InGaScAlSe6 (R3)

InGaScAlSe6 was built from InGaAl2O6 (R3; itself made from Al2O3 by substitution) by replacing 50% of the Al by Sc in an ordered pattern, then replacing O by Se.

PBEsol: plane-wave DFT (Quantum ESPRESSO), gave the structure
SevenNet-0: machine-learned potential, relaxed for itself
r2SCAN: meta-GGA DFT (VASP), at the PBEsol geometry

Computing times, on virtual CPUs of a shared server
Method | k-points | One run
PBEsol (Quantum ESPRESSO) | 5×5×5 | 2.4 min on 6 CPUs
r2SCAN (VASP) | 5×5×5 | not given
SevenNet-0 | n/a | under 1 s on 1 CPU
One run is the wall time to compute the 10-atom cell from scratch, at fixed geometry with those k-points, plus any analysis of its bands, orbitals and charges, which differs between methods.

The crystal is trigonal (R3). Its primitive cell in POSCAR format:
InGaScAlSe6
1.0
-5.9379 -1.9139 3.3149
-5.9379 3.8277 0
-5.9379 -1.9139 -3.3149
Se Sc Al Ga In
6 1 1 1 1
Direct
0.2419 0.9375 0.5798
0.4683 0.7377 0.0513
0.5798 0.2419 0.9375
0.9375 0.5798 0.2419
0.0513 0.4683 0.7377
0.7377 0.0513 0.4683
0.3447 0.3447 0.3447
0.8464 0.8464 0.8464
0.6465 0.6465 0.6465
0.1459 0.1459 0.1459

Sc has 6 Se at 2.65 to 2.68 Å; Al has 6 Se at 2.56 Å; In has 6 Se at 2.66 to 2.86 Å.

At 0 K, SevenNet-0 finds no imaginary vibration in a supercell of 80 atoms.

Band gap (eV): PBEsol gives 0.79, r2SCAN gives 1.18
Formation energy (eV/atom): PBEsol gives −0.815, SevenNet-0 gives −0.791
Volume per atom (Å³): PBEsol gives 22.60, SevenNet-0 gives 23.66
Bulk modulus (GPa): SevenNet-0 gives 60

In PBEsol the gap is indirect; the valence edge is mainly Se p; the conduction edge is mainly Sc d and Ga s.